Relaxed structures: Ga2AlNAs2

In Ga2AlNAs2, a fraction x of the Al atoms was replaced by B. Every composition used one cell of 12 atoms with 2 of these sites, and the atoms and the lattice relaxed.

Ga2AlNAs2 (Cm), relaxed in r2SCAN:
{"group": "Cm", "cell": {"a": 6.519, "b": 3.748, "c": 9.262, "beta": 90.05}, "sites": [["Al", "2a", 0.3338, 0, 0.5825], ["As", "2a", 0.1666, 0.5, 0.6844], ["As", "2a", 0.3329, 0, 0.3193], ["Ga", "2a", 0.0006, 0, 0.2131], ["Ga", "2a", 0.1656, 0.5, 0.9473], ["N", "2a", 0.0005, 0, 0.0035]]}

Ga2AlNAs2 (Cm), relaxed in PBEsol:
{"group": "Cm", "cell": {"a": 6.499, "b": 3.73, "c": 9.296, "beta": 90.09}, "sites": [["Al", "2a", 0.334, 0, 0.582], ["As", "2a", 0.1667, 0.5, 0.6859], ["As", "2a", 0.3326, 0, 0.3196], ["Ga", "2a", 0.0006, 0, 0.2113], ["Ga", "2a", 0.1657, 0.5, 0.9485], ["N", "2a", 0.0003, 0, 0.0027]]}

Ga2AlNAs2 (Cm), relaxed in r2SCAN+D3(BJ)-ATM:
{"group": "Cm", "cell": {"a": 6.492, "b": 3.734, "c": 9.236, "beta": 90.05}, "sites": [["Al", "2a", 0.3338, 0, 0.5824], ["As", "2a", "1/6", 0.5, 0.6848], ["As", "2a", 0.3329, 0, 0.3195], ["Ga", "2a", 0.0005, 0, 0.2129], ["Ga", "2a", 0.1658, 0.5, 0.9474], ["N", "2a", 0.0003, 0, 0.0031]]}

Ga2AlNAs2 (Cm), relaxed in HSE06:
{"group": "Cm", "cell": {"a": 6.51, "b": 3.751, "c": 9.273, "beta": 90.02}, "sites": [["Al", "2a", 0.3336, 0, 0.582], ["As", "2a", 0.1667, 0.5, 0.6846], ["As", "2a", 0.3331, 0, 0.3194], ["Ga", "2a", 0.0003, 0, 0.2131], ["Ga", "2a", 0.1661, 0.5, 0.9474], ["N", "2a", 0.0003, 0, 0.0036]]}

Ga2AlNAs2 (Cm), relaxed in HSEsol:
{"group": "Cm", "cell": {"a": 6.451, "b": 3.716, "c": 9.217, "beta": 90.03}, "sites": [["Al", "2a", 0.3337, 0, 0.5818], ["As", "2a", 0.1668, 0.5, 0.6857], ["As", "2a", 0.333, 0, 0.3191], ["Ga", "2a", 0.0002, 0, 0.2126], ["Ga", "2a", 0.166, 0.5, 0.9476], ["N", "2a", 0.0002, 0, 0.0032]]}

Ga4AlBN2As4 (Cm), relaxed in PBEsol:
{"group": "Cm", "cell": {"a": 19.033, "b": 3.591, "c": 6.38, "beta": 109.11}, "sites": [["Al", "2a", 0.2104, 0, 0.5452], ["As", "2a", 0.1631, 0.5, 0.3001], ["As", "2a", 0.1668, 0, 0.8592], ["As", "2a", 0.3236, 0.5, 0.1571], ["As", "2a", 0.3423, 0, 0.6721], ["B", "2a", 0.2057, 0.5, 0.0421], ["Ga", "2a", 0.028, 0, 0.6937], ["Ga", "2a", 0.0284, 0.5, 0.1918], ["Ga", "2a", 0.3907, 0, 0.3815], ["Ga", "2a", 0.392, 0.5, 0.906], ["N", "2a", 0.4992, 0.5, 0.0096], ["N", "2a", 0.4996, 0, 0.4916]]}

Ga4AlBN2As4 (Cm), relaxed in r2SCAN+D3(BJ)-ATM:
{"group": "Cm", "cell": {"a": 18.963, "b": 3.598, "c": 6.366, "beta": 109.19}, "sites": [["Al", "2a", 0.2896, 0.5, 0.4557], ["As", "2a", 0.1577, 0.5, 0.3269], ["As", "2a", 0.1755, 0, 0.8416], ["As", "2a", 0.3332, 0.5, 0.1424], ["As", "2a", 0.3367, 0, 0.6985], ["B", "2a", 0.2942, 0, 0.9578], ["Ga", "2a", 0.1085, 0, 0.0957], ["Ga", "2a", 0.11, 0.5, 0.6182], ["Ga", "2a", 0.4714, 0, 0.8082], ["Ga", "2a", 0.4715, 0.5, 0.3059], ["N", "2a", 0.0007, 0.5, 0.508], ["N", "2a", 0.001, 0, 0.991]]}

Ga4AlBN2As4 (Cm), relaxed in HSE06:
{"group": "Cm", "cell": {"a": 19.024, "b": 3.611, "c": 6.383, "beta": 109.21}, "sites": [["Al", "2a", 0.2894, 0.5, 0.4557], ["As", "2a", 0.1576, 0.5, 0.3265], ["As", "2a", 0.1759, 0, 0.8419], ["As", "2a", 0.3329, 0.5, 0.1415], ["As", "2a", 0.3364, 0, 0.6989], ["B", "2a", 0.2942, 0, 0.9581], ["Ga", "2a", 0.1085, 0, 0.0955], ["Ga", "2a", 0.1102, 0.5, 0.6187], ["Ga", "2a", 0.4713, 0, 0.8084], ["Ga", "2a", 0.4715, 0.5, 0.306], ["N", "2a", 0.0009, 0.5, 0.508], ["N", "2a", 0.0011, 0, 0.991]]}

Ga4AlBN2As4 (Cm), relaxed in HSEsol:
{"group": "Cm", "cell": {"a": 18.892, "b": 3.581, "c": 6.329, "beta": 109.17}, "sites": [["Al", "2a", 0.2894, 0.5, 0.4552], ["As", "2a", 0.1574, 0.5, 0.3265], ["As", "2a", 0.1759, 0, 0.8419], ["As", "2a", 0.3333, 0.5, 0.1418], ["As", "2a", 0.3367, 0, 0.6992], ["B", "2a", 0.2944, 0, 0.9586], ["Ga", "2a", 0.1083, 0, 0.095], ["Ga", "2a", 0.11, 0.5, 0.619], ["Ga", "2a", 0.4713, 0, 0.8081], ["Ga", "2a", 0.4717, 0.5, 0.3055], ["N", "2a", 0.0007, 0.5, 0.5078], ["N", "2a", 0.0009, 0, 0.9913]]}

Ga2BNAs2 (Cm), relaxed in r2SCAN:
{"group": "Cm", "cell": {"a": 6.108, "b": 3.513, "c": 8.792, "beta": 90.05}, "sites": [["As", "2a", 0.1668, 0.5, 0.658], ["As", "2a", 0.3326, 0, 0.3473], ["B", "2a", 0.3336, 0, 0.5824], ["Ga", "2a", 0.0004, 0, 0.222], ["Ga", "2a", 0.1666, 0.5, 0.9387], ["N", "2a", 0, 0, 0.0015]]}

Ga2BNAs2 (Cm), relaxed in PBEsol:
{"group": "Cm", "cell": {"a": 6.081, "b": 3.498, "c": 8.805, "beta": 90.05}, "sites": [["As", "2a", 0.1668, 0.5, 0.6579], ["As", "2a", 0.3326, 0, 0.349], ["B", "2a", 0.3336, 0, 0.5831], ["Ga", "2a", 0.0004, 0, 0.2204], ["Ga", "2a", 0.1667, 0.5, 0.9389], ["N", "2a", 0.5, 0.5, 0.0006]]}

Ga2BNAs2 (Cm), relaxed in r2SCAN+D3(BJ)-ATM:
{"group": "Cm", "cell": {"a": 6.086, "b": 3.502, "c": 8.769, "beta": 90.05}, "sites": [["As", "2a", 0.1668, 0.5, 0.6582], ["As", "2a", 0.3326, 0, 0.3475], ["B", "2a", 0.3336, 0, 0.5827], ["Ga", "2a", 0.0003, 0, 0.2218], ["Ga", "2a", 0.1666, 0.5, 0.9386], ["N", "2a", 0, 0, 0.0012]]}

Ga2BNAs2 (Cm), relaxed in HSE06:
{"group": "Cm", "cell": {"a": 6.098, "b": 3.51, "c": 8.795, "beta": 90.04}, "sites": [["As", "2a", 0.1668, 0.5, 0.6574], ["As", "2a", 0.3327, 0, 0.3481], ["B", "2a", 0.3336, 0, 0.5827], ["Ga", "2a", 0.0003, 0, 0.2219], ["Ga", "2a", 0.1666, 0.5, 0.9385], ["N", "2a", 0, 0, 0.0014]]}

Ga2BNAs2 (Cm), relaxed in HSEsol:
{"group": "Cm", "cell": {"a": 6.049, "b": 3.483, "c": 8.734, "beta": 90.04}, "sites": [["As", "2a", 0.1669, 0.5, 0.6579], ["As", "2a", 0.3327, 0, 0.3481], ["B", "2a", 0.3336, 0, 0.583], ["Ga", "2a", 0.0002, 0, 0.2215], ["Ga", "2a", 0.1666, 0.5, 0.9385], ["N", "2a", 0, 0, 0.001]]}
